Relaxed structures: TaNi

In TaNi, one Ni atom in 18 was replaced by Pd or Ag. All runs used one cell of 36 atoms, in which the atoms and the lattice relaxed.

TaNi (P63/mmc), relaxed in r2SCAN:
{"group": "P6_3/mmc", "cell": {"a": 4.943, "c": 7.972}, "sites": [["Ni", "6h", 0.1741, 0.3481, 0.75], ["Ta", "2a", 0, 0, 0], ["Ta", "4f", "1/3", "2/3", 0.0659]]}

TaNi (P63/mmc), relaxed in PBEsol:
{"group": "P6_3/mmc", "cell": {"a": 4.909, "c": 7.975}, "sites": [["Ni", "6h", 0.1736, 0.3471, 0.25], ["Ta", "2a", 0, 0, 0], ["Ta", "4f", "1/3", "2/3", 0.566]]}

TaNi (P63/mmc), relaxed in r2SCAN+rVV10:
{"group": "P6_3/mmc", "cell": {"a": 4.928, "c": 7.948}, "sites": [["Ni", "6h", 0.1741, 0.3482, 0.25], ["Ta", "2a", 0, 0, 0], ["Ta", "4f", "1/3", "2/3", 0.5659]]}

TaNi (P63/mmc), relaxed in HSE06:
{"group": "P6_3/mmc", "cell": {"a": 4.956, "c": 7.929}, "sites": [["Ni", "6h", 0.1741, 0.3481, 0.75], ["Ta", "2a", 0, 0, 0], ["Ta", "4f", "1/3", "2/3", 0.0661]]}

Pd substituting for Ni in TaNi (P63/mmc), 1 in 18, relaxed in r2SCAN:
{"group": "Amm2", "cell": {"a": 8.005, "b": 14.86, "c": 8.593}, "sites": [["Ni", "2b", 0.5, 0, 0.5103], ["Ni", "4d", 0, 0.0804, 0.9104], ["Ni", "4d", 0, 0.0869, 0.4241], ["Ni", "4d", 0, 0.1679, 0.6593], ["Ni", "4d", 0, 0.2462, 0.4197], ["Ni", "4e", 0.5, 0.0797, 0.7476], ["Ni", "4e", 0.5, 0.0872, 0.2468], ["Ni", "4e", 0.5, 0.1668, 0.0079], ["Ni", "4e", 0.5, 0.2463, 0.2466], ["Pd", "2a", 0, 0, 0.1566], ["Ta", "4c", 0.1843, 0, 0.6667], ["Ta", "4c", 0.2548, 0, 0.3378], ["Ta", "4c", 0.3203, 0, 0.9992], ["Ta", "8f", 0.1853, 0.1683, 0.1668], ["Ta", "8f", 0.2508, 0.1669, 0.8333], ["Ta", "8f", 0.3156, 0.1668, 0.5001]]}

Pd substituting for Ni in TaNi (P63/mmc), 1 in 18, relaxed in PBEsol:
{"group": "Amm2", "cell": {"a": 8.008, "b": 14.754, "c": 8.535}, "sites": [["Ni", "2b", 0.5, 0, 0.5099], ["Ni", "4d", 0, 0.0806, 0.9099], ["Ni", "4d", 0, 0.0867, 0.4238], ["Ni", "4d", 0, 0.1681, 0.6597], ["Ni", "4d", 0, 0.2465, 0.4193], ["Ni", "4e", 0.5, 0.0799, 0.748], ["Ni", "4e", 0.5, 0.087, 0.2471], ["Ni", "4e", 0.5, 0.1668, 0.0074], ["Ni", "4e", 0.5, 0.2465, 0.2469], ["Pd", "2a", 0, 0, 0.1567], ["Ta", "4c", 0.1843, 0, 0.6668], ["Ta", "4c", 0.2544, 0, 0.3379], ["Ta", "4c", 0.3202, 0, 0.9995], ["Ta", "8f", 0.1856, 0.1682, 0.1668], ["Ta", "8f", 0.2507, 0.167, 0.8333], ["Ta", "8f", 0.3158, 0.1668, 0.5001]]}

Pd substituting for Ni in TaNi (P63/mmc), 1 in 18, relaxed in r2SCAN+rVV10:
{"group": "Amm2", "cell": {"a": 7.981, "b": 14.812, "c": 8.566}, "sites": [["Ni", "2b", 0.5, 0, 0.5104], ["Ni", "4d", 0, 0.0804, 0.9105], ["Ni", "4d", 0, 0.0869, 0.4241], ["Ni", "4d", 0, 0.1678, 0.6592], ["Ni", "4d", 0, 0.2462, 0.4197], ["Ni", "4e", 0.5, 0.0797, 0.7476], ["Ni", "4e", 0.5, 0.0873, 0.2467], ["Ni", "4e", 0.5, 0.1669, 0.0079], ["Ni", "4e", 0.5, 0.2462, 0.2465], ["Pd", "2a", 0, 0, 0.1565], ["Ta", "4c", 0.1843, 0, 0.6667], ["Ta", "4c", 0.2548, 0, 0.3378], ["Ta", "4c", 0.3201, 0, 0.9992], ["Ta", "8f", 0.1852, 0.1683, 0.1668], ["Ta", "8f", 0.2508, 0.1669, 0.8333], ["Ta", "8f", 0.3154, 0.1668, 0.5001]]}

Pd substituting for Ni in TaNi (P63/mmc), 1 in 18, relaxed in HSE06:
{"group": "Amm2", "cell": {"a": 7.962, "b": 14.9, "c": 8.612}, "sites": [["Ni", "2b", 0.5, 0, 0.5105], ["Ni", "4d", 0, 0.0803, 0.9106], ["Ni", "4d", 0, 0.0867, 0.4241], ["Ni", "4d", 0, 0.1677, 0.6592], ["Ni", "4d", 0, 0.2462, 0.4195], ["Ni", "4e", 0.5, 0.0797, 0.748], ["Ni", "4e", 0.5, 0.0872, 0.2468], ["Ni", "4e", 0.5, 0.1668, 0.0079], ["Ni", "4e", 0.5, 0.2463, 0.2465], ["Pd", "2a", 0, 0, 0.1566], ["Ta", "4c", 0.184, 0, 0.6667], ["Ta", "4c", 0.2554, 0, 0.3379], ["Ta", "4c", 0.3203, 0, 0.9992], ["Ta", "8f", 0.1847, 0.1683, 0.1669], ["Ta", "8f", 0.2508, 0.167, 0.8332], ["Ta", "8f", 0.3158, 0.1668, 0.4999]]}

Ag substituting for Ni in TaNi (P63/mmc), 1 in 18, relaxed in r2SCAN:
{"group": "Amm2", "cell": {"a": 8.038, "b": 14.842, "c": 8.597}, "sites": [["Ag", "2a", 0, 0, 0.1528], ["Ni", "2b", 0.5, 0, 0.5109], ["Ni", "4d", 0, 0.0812, 0.9051], ["Ni", "4d", 0, 0.0866, 0.4237], ["Ni", "4d", 0, 0.1685, 0.6586], ["Ni", "4d", 0, 0.2464, 0.4193], ["Ni", "4e", 0.5, 0.0799, 0.7482], ["Ni", "4e", 0.5, 0.0873, 0.2479], ["Ni", "4e", 0.5, 0.1668, 0.0081], ["Ni", "4e", 0.5, 0.2465, 0.2472], ["Ta", "4c", 0.1839, 0, 0.6667], ["Ta", "4c", 0.2561, 0, 0.3402], ["Ta", "4c", 0.3231, 0, 0.9998], ["Ta", "8f", 0.187, 0.1692, 0.1673], ["Ta", "8f", 0.2507, 0.1667, 0.8335], ["Ta", "8f", 0.3164, 0.1669, 0.5008]]}

Ag substituting for Ni in TaNi (P63/mmc), 1 in 18, relaxed in PBEsol:
{"group": "Amm2", "cell": {"a": 8.04, "b": 14.742, "c": 8.537}, "sites": [["Ag", "2a", 0, 0, 0.153], ["Ni", "2b", 0.5, 0, 0.5104], ["Ni", "4d", 0, 0.0813, 0.9048], ["Ni", "4d", 0, 0.0864, 0.4236], ["Ni", "4d", 0, 0.1687, 0.659], ["Ni", "4d", 0, 0.2467, 0.4189], ["Ni", "4e", 0.5, 0.0802, 0.7485], ["Ni", "4e", 0.5, 0.087, 0.2481], ["Ni", "4e", 0.5, 0.1667, 0.0076], ["Ni", "4e", 0.5, 0.2468, 0.2474], ["Ta", "4c", 0.1839, 0, 0.6668], ["Ta", "4c", 0.2556, 0, 0.3401], ["Ta", "4c", 0.323, 0, 0], ["Ta", "8f", 0.1872, 0.1691, 0.1674], ["Ta", "8f", 0.2506, 0.1667, 0.8335], ["Ta", "8f", 0.3165, 0.1669, 0.5007]]}

Ag substituting for Ni in TaNi (P63/mmc), 1 in 18, relaxed in r2SCAN+rVV10:
{"group": "Amm2", "cell": {"a": 8.014, "b": 14.797, "c": 8.571}, "sites": [["Ag", "2a", 0, 0, 0.1529], ["Ni", "2b", 0.5, 0, 0.511], ["Ni", "4d", 0, 0.0812, 0.9053], ["Ni", "4d", 0, 0.0866, 0.4237], ["Ni", "4d", 0, 0.1685, 0.6586], ["Ni", "4d", 0, 0.2464, 0.4194], ["Ni", "4e", 0.5, 0.0799, 0.7482], ["Ni", "4e", 0.5, 0.0873, 0.2477], ["Ni", "4e", 0.5, 0.1668, 0.0082], ["Ni", "4e", 0.5, 0.2465, 0.2471], ["Ta", "4c", 0.1839, 0, 0.6668], ["Ta", "4c", 0.2562, 0, 0.3401], ["Ta", "4c", 0.323, 0, 0.9997], ["Ta", "8f", 0.187, 0.1691, 0.1673], ["Ta", "8f", 0.2507, 0.1667, 0.8335], ["Ta", "8f", 0.3163, 0.1669, 0.5008]]}

Ag substituting for Ni in TaNi (P63/mmc), 1 in 18, relaxed in HSE06:
{"group": "Amm2", "cell": {"a": 8.004, "b": 14.872, "c": 8.619}, "sites": [["Ag", "2b", 0.5, 0, 0.4858], ["Ni", "2a", 0, 0, 0.8441], ["Ni", "4d", 0, 0.0801, 0.0821], ["Ni", "4d", 0, 0.0873, 0.5813], ["Ni", "4d", 0, 0.1666, 0.3414], ["Ni", "4d", 0, 0.2466, 0.5808], ["Ni", "4e", 0.5, 0.0813, 0.2375], ["Ni", "4e", 0.5, 0.0863, 0.7569], ["Ni", "4e", 0.5, 0.169, 0.9915], ["Ni", "4e", 0.5, 0.2463, 0.7525], ["Ta", "4c", 0.1766, 0, 0.3333], ["Ta", "4c", 0.2429, 0, 0.6738], ["Ta", "4c", 0.3164, 0, 0], ["Ta", "8f", 0.1832, 0.1669, 0.8342], ["Ta", "8f", 0.2492, 0.1665, 0.167], ["Ta", "8f", 0.3134, 0.1694, 0.5008]]}
